CsH3F4 (R-3c)

This crystal was modelled from KH3F4 (R-3c) by replacing K by Cs.

PBE: plane-wave DFT (VASP), gave the structure
HSE06@PBE: hybrid DFT (GPAW), at the PBE geometry
SevenNet-0: machine-learned potential, relaxed for itself
r2SCAN: meta-GGA DFT (GPAW), at the PBE geometry

Computing times, on virtual CPUs of a shared server
Method | k-points | One run
PBE (VASP) | 5×5×5 | not given
r2SCAN (GPAW) | 5×5×5 | 5.1 min on 2 CPUs
HSE06@PBE (GPAW) | 3×3×3 | 1.9 min on 4 CPUs
SevenNet-0 | n/a | under 1 s on 1 CPU
One run is the wall time to compute the 16-atom cell from scratch, at fixed geometry with those k-points, plus any analysis of its bands, orbitals and charges, which differs between methods.

Property | Method and value
Band gap (eV) | PBE gives 7.16, HSE06@PBE gives 9.39, r2SCAN gives 7.98
Formation energy (eV/atom) | PBE gives −1.985, SevenNet-0 gives −1.981
Volume per atom (Å³) | PBE gives 16.27, SevenNet-0 gives 16.42
Bulk modulus (GPa) | SevenNet-0 gives 11
Harmonic-mean electron mass (m_e) | PBE gives 0.565

In PBE the gap is direct; the valence edge is mainly F p; the conduction edge is mainly F s and Cs s. Local-orbital optB88-vdW in the program SIESTA disagrees on the volume per atom, giving 14.47 Å³.

At 0 K, SevenNet-0 finds no imaginary vibration at the zone centre.

{"space_group": "R-3c (No. 167, hexagonal axes)", "abc_angstrom": [8.124, 8.124, 13.665], "angles": [90, 90, 120], "sites": [["H", "18e", 0, 0.1744, 0.75], ["F", "18e", 0, 0.7028, 0.25], ["F", "6a", 0, 0, 0.25], ["Cs", "6b", 0, 0, 0]]}

Cs has 8 F at 3.08 to 3.42 Å.